Relaxed structures: Zn7S4Te3

In Zn7S4Te3, one Te atom in 9 (site 1 of 3) was replaced by Se, Sb or I. All runs used one cell of 42 atoms, in which the atoms and the lattice relaxed.

Se substituting for Te (site 1 of 3) in Zn7S4Te3 (R3m), 1 in 9, relaxed in r2SCAN:
42
Lattice="-6.0326 -3.4829 0.0001 0.0001 -6.966 0.0002 -0.0001 -2.3225 22.9731" pbc="T T T"
Te -4.025 -9.285 0.503
Te -6.029 -5.802 0.503
Te -2.011 -5.808 0.503
Zn -4.025 -9.286 3.112
Zn -6.031 -5.803 3.112
Zn -2.012 -5.808 3.112
Te -2.012 -8.138 4.185
Te -4.013 -4.638 4.185
Te -0.01 -4.638 4.185
Zn -2.012 -8.255 6.804
Zn -3.913 -4.581 6.804
Zn -0.111 -4.581 6.804
Te -4.023 -6.966 7.769
Te -0.001 -6.967 7.769
Se -2.012 -3.483 7.807
Zn -2.011 -3.484 10.308
Zn -4.022 -6.967 10.387
Zn 0 -6.967 10.387
S -4.009 -9.296 11.038
S -2.011 -5.791 11.038
S -0.013 -2.33 11.038
Zn -4.012 -9.294 13.376
Zn -2.011 -5.794 13.376
Zn -0.01 -2.328 13.376
S -6.027 -8.131 14.053
S -2.01 -8.122 14.053
S -4.027 -4.648 14.052
Zn -6.03 -8.128 16.39
Zn -2.01 -8.126 16.39
Zn -4.023 -4.645 16.39
S -4.021 -6.966 17.068
S 0 -6.966 17.068
S -2.01 -3.484 17.064
Zn -4.02 -6.965 19.406
Zn -0.001 -6.965 19.406
Zn -2.01 -3.484 19.404
S -4.021 -9.288 20.078
S -2.01 -5.805 20.086
S 0 -2.322 20.078
Zn -4.021 -9.288 22.396
Zn -2.011 -5.805 22.407
Zn 0 -2.322 22.395

Se substituting for Te (site 1 of 3) in Zn7S4Te3 (R3m), 1 in 9, relaxed in PBEsol (doubtful: it relaxed to a cell whose proportions differ from the given one's by over 8%):
42
Lattice="-5.9871 -3.4566 0.0001 0 -6.9131 0.0002 0 -2.305 22.8378" pbc="T T T"
Te -3.996 -9.216 0.503
Te -5.983 -5.759 0.503
Te -1.996 -5.766 0.503
Zn -3.993 -9.216 3.09
Zn -5.984 -5.76 3.09
Zn -1.995 -5.764 3.09
Te -1.995 -8.076 4.166
Te -3.982 -4.604 4.166
Te -0.009 -4.604 4.166
Zn -1.995 -8.193 6.764
Zn -3.88 -4.544 6.764
Zn -0.111 -4.544 6.764
Te -3.991 -6.913 7.727
Te 0 -6.913 7.727
Se -1.995 -3.456 7.771
Zn -3.991 -6.913 10.33
Zn 0 -6.913 10.33
Zn -1.996 -3.456 10.256
S -3.98 -9.224 10.973
S -1.996 -5.747 10.973
S -0.012 -2.311 10.973
Zn -3.983 -9.223 13.3
Zn -1.996 -5.751 13.3
Zn -0.009 -2.31 13.299
S -5.982 -8.068 13.968
S -1.996 -8.06 13.968
S -3.997 -4.612 13.968
Zn -5.986 -8.067 16.294
Zn -1.996 -8.065 16.294
Zn -3.993 -4.61 16.294
S -3.991 -6.914 16.965
S -0.001 -6.914 16.965
S -1.996 -3.458 16.961
Zn -3.99 -6.913 19.291
Zn -0.002 -6.913 19.291
Zn -1.996 -3.459 19.289
S -3.991 -9.219 19.954
S -1.996 -5.761 19.963
S -0.001 -2.305 19.954
Zn -3.991 -9.219 22.256
Zn -1.996 -5.762 22.269
Zn 0 -2.306 22.256

Sb substituting for Te (site 1 of 3) in Zn7S4Te3 (R3m), 1 in 9, relaxed in r2SCAN:
42
Lattice="-6.0308 -3.4819 0.0001 0 -6.9638 0.0001 0 -2.3217 23.2031" pbc="T T T"
Te -4.018 -9.286 0.47
Te -2.01 -5.801 0.47
Te -0.002 -2.323 0.47
Zn -4.01 -9.291 3.075
Zn -2.01 -5.791 3.075
Zn -0.011 -2.327 3.075
Te -6.021 -8.13 4.163
Te -2.01 -8.113 4.163
Te -4.03 -4.648 4.163
Zn -2.01 -8.176 6.772
Zn -3.976 -4.617 6.772
Zn -0.045 -4.617 6.772
Te -4.021 -6.964 7.871
Te 0 -6.964 7.871
Sb -2.01 -3.482 7.901
Zn -2.01 -3.482 10.482
Zn -4.021 -6.964 10.561
Zn 0 -6.964 10.561
S -4.031 -9.279 11.227
S -6.02 -5.797 11.227
S -2.01 -5.815 11.227
Zn -4.024 -9.283 13.561
Zn -6.027 -5.801 13.561
Zn -2.01 -5.808 13.561
S -2.01 -8.128 14.244
S -4.017 -4.641 14.244
S -0.003 -4.641 14.244
Zn -2.01 -8.126 16.577
Zn -4.019 -4.642 16.577
Zn -0.001 -4.642 16.577
S -4.021 -6.965 17.259
S 0 -6.965 17.259
S -2.01 -3.482 17.262
Zn -6.03 -10.447 19.593
Zn -4.021 -6.965 19.593
Zn -2.01 -3.482 19.595
S -4.021 -9.286 20.277
S -2.01 -5.804 20.273
S 0 -2.322 20.277
Zn -4.021 -9.286 22.592
Zn -2.01 -5.804 22.585
Zn 0 -2.322 22.592

Sb substituting for Te (site 1 of 3) in Zn7S4Te3 (R3m), 1 in 9, relaxed in PBEsol (doubtful: it relaxed to a cell whose proportions differ from the given one's by over 8%):
42
Lattice="-5.9819 -3.4537 0.0001 0 -6.9074 0.0003 0 -2.3033 23.0751" pbc="T T T"
Te -3.985 -9.211 0.47
Te -1.994 -5.754 0.469
Te -0.003 -2.304 0.469
Zn -3.975 -9.217 3.054
Zn -1.994 -5.742 3.054
Zn -0.012 -2.31 3.053
Te -5.97 -8.065 4.146
Te -1.994 -8.046 4.146
Te -3.999 -4.612 4.146
Zn -1.994 -8.109 6.734
Zn -3.944 -4.58 6.734
Zn -0.043 -4.58 6.734
Te -3.988 -6.907 7.836
Te 0 -6.907 7.836
Sb -1.994 -3.454 7.871
Zn -1.994 -3.454 10.439
Zn -3.988 -6.908 10.504
Zn 0 -6.908 10.504
S -3.997 -9.205 11.166
S -5.973 -5.751 11.166
S -1.994 -5.767 11.166
Zn -3.992 -9.208 13.489
Zn -5.978 -5.754 13.488
Zn -1.994 -5.762 13.488
S -1.994 -8.063 14.164
S -3.984 -4.603 14.164
S -0.004 -4.603 14.164
Zn -1.994 -8.061 16.485
Zn -3.987 -4.605 16.485
Zn -0.001 -4.605 16.485
S -3.988 -6.908 17.161
S 0 -6.908 17.161
S -1.994 -3.454 17.164
Zn -5.981 -10.363 19.483
Zn -3.989 -6.909 19.483
Zn -1.994 -3.453 19.485
S -3.988 -9.211 20.16
S -1.994 -5.757 20.154
S 0 -2.303 20.16
Zn -3.988 -9.211 22.46
Zn -1.994 -5.758 22.451
Zn 0 -2.303 22.459

I substituting for Te (site 1 of 3) in Zn7S4Te3 (R3m), 1 in 9, relaxed in r2SCAN:
42
Lattice="-6.0774 -3.5095 -0.0002 0 -7.019 -0.0001 0.0004 -2.3392 23.244" pbc="T T T"
Te -4.052 -9.358 0.434
Te -2.026 -5.85 0.433
Te 0.001 -2.339 0.434
Zn -4.065 -9.352 3.031
Zn -2.027 -5.863 3.03
Zn -6.067 -5.842 3.031
Te -2.027 -8.2 4.11
Te -4.043 -4.673 4.11
Te -0.011 -4.673 4.11
Zn -5.949 -8.264 6.7
Zn -2.027 -8.04 6.7
Zn -4.181 -4.754 6.7
I -2.027 -3.509 7.849
Te -4.053 -7.019 7.909
Te -0.001 -7.019 7.909
Zn -4.051 -7.019 10.685
Zn 0.001 -7.019 10.685
Zn -2.025 -3.509 10.945
S -4.056 -9.355 11.251
S -2.025 -5.855 11.251
S -6.072 -5.845 11.251
Zn -4.061 -9.352 13.627
Zn -2.025 -5.861 13.627
Zn -6.066 -5.842 13.627
S -2.025 -8.191 14.276
S -4.048 -4.677 14.276
S -0.002 -4.677 14.276
Zn -6.076 -8.188 16.623
Zn -2.025 -8.189 16.623
Zn -4.05 -4.679 16.623
S -4.05 -7.018 17.286
S 0.001 -7.018 17.287
S -2.025 -3.509 17.287
Zn -4.05 -7.019 19.622
Zn 0.001 -7.019 19.622
Zn -2.025 -3.51 19.622
S -4.051 -9.358 20.295
S -2.025 -5.849 20.298
S 0.001 -2.339 20.296
Zn -4.051 -9.359 22.599
Zn -2.025 -5.849 22.603
Zn 0 -2.34 22.6

I substituting for Te (site 1 of 3) in Zn7S4Te3 (R3m), 1 in 9, relaxed in PBEsol (doubtful: it relaxed to a cell whose proportions differ from the given one's by over 8%):
42
Lattice="-6.0272 -3.4808 -0.0001 0 -6.9615 -0.0003 -0.0002 -2.3194 23.0949" pbc="T T T"
Te -4.019 -9.281 0.435
Te -6.026 -5.8 0.435
Te -2.009 -5.802 0.435
Zn -4.031 -9.274 3.013
Zn -6.014 -5.793 3.013
Zn -2.009 -5.816 3.013
Te -2.009 -8.134 4.094
Te -4.006 -4.634 4.094
Te -0.011 -4.634 4.094
Zn -5.911 -8.188 6.667
Zn -2.009 -7.988 6.667
Zn -4.133 -4.707 6.667
I -2.009 -3.48 7.827
Te -4.018 -6.961 7.873
Te 0 -6.96 7.873
Zn -4.018 -6.961 10.612
Zn 0 -6.961 10.612
Zn -2.009 -3.481 10.836
S -4.025 -9.278 11.173
S -6.021 -5.797 11.173
S -2.009 -5.809 11.173
Zn -4.027 -9.277 13.538
Zn -6.02 -5.796 13.538
Zn -2.01 -5.811 13.538
S -2.01 -8.124 14.179
S -4.016 -4.639 14.179
S -0.003 -4.639 14.179
Zn -2.01 -8.122 16.514
Zn -4.018 -4.64 16.514
Zn -0.001 -4.64 16.514
S -4.018 -6.961 17.17
S -0.001 -6.961 17.17
S -2.01 -3.48 17.171
Zn -4.018 -6.961 19.495
Zn -0.001 -6.961 19.495
Zn -2.009 -3.481 19.496
S -4.019 -9.281 20.159
S -2.009 -5.8 20.163
S 0 -2.32 20.159
Zn -4.018 -9.281 22.449
Zn 0 -2.32 22.449
Zn -2.009 -5.8 22.453
